Tetragonal Mg4La from first principles

The starting structure is a calculated one from the Alexandria database (agm003193643).

The geometry is from PBEsol (our DFT code, 420 eV cutoff) under symmetry constraints. Values from the machine-learned potential PET-MAD-S 1.6 follow a separate relaxation.

Computing times, on virtual CPUs of a shared AMD EPYC server
Method | k-points | One run
PBEsol (our DFT code) | 8×8×8 | 26 s on 1 CPU
r2SCAN (our DFT code) | 8×8×8 | 35 s on 1 CPU
MS1 (VASP) | 8×8×8 | not given
HSE06 (our DFT code) | 7×7×7 | 35 s on 4 CPUs
PET-MAD-S 1.6 | n/a | under 1 s on 1 CPU
One run is the wall time to compute the 5-atom cell from scratch, at fixed geometry with those k-points, plus any analysis of its bands, orbitals and charges, which differs between methods.

The plasma energy is the unscreened one, from the bands' slopes on the Fermi surface, which was sampled on a fine grid of its own, and not on the k-mesh. It is not the plasmon's energy, which is shifted by transitions between bands. Among metals that have been measured, Drude fits to optical data mostly come within 10% of such values for simple and noble metals. They are up to about 40% lower for transition metals and their compounds, and lower still for strongly correlated ones. The mean over directions is a root mean square. The resistivity is only the part that phonons cause in a perfect, ordered crystal, by the Boltzmann equation with harmonic phonons and no thermal expansion. In tests, half of 74 compounds measured 1.1 to 2 times r2SCAN's value, or 1.2 to 2.1 times PBEsol's, in part from their defects. A quarter measured more, carbides often several times as much, and a few about a third less than was computed. The mean over directions is the inverse of the mean conductivity, and is near a polycrystal's value.

data_Mg4La
_symmetry_space_group_name_H-M 'I4/m'
_symmetry_Int_Tables_number 87
_cell_length_a 7.043
_cell_length_b 7.043
_cell_length_c 5.159
_cell_angle_alpha 90
_cell_angle_beta 90
_cell_angle_gamma 90
loop_
_atom_site_label
_atom_site_fract_x
_atom_site_fract_y
_atom_site_fract_z
Mg1 0.1983 0.4518 0
La1 0 0 0

Method | Formation energy (eV/atom) | Volume per atom (Å³) | Resistivity from phonons at 300 K (mean over directions), in μΩ cm | Drude plasma energy (mean over directions), in eV
PBEsol | −0.047 | 25.59 | 46.9 | 3.15
PET-MAD-S 1.6 | −0.083 | 26.18 | n/a | n/a

It has no band gap in PBEsol, and the states at the Fermi level are mainly La d and Mg p. It has none in HSE06 either.

At 0 K, PBEsol finds no imaginary vibration in a supercell of 40 atoms.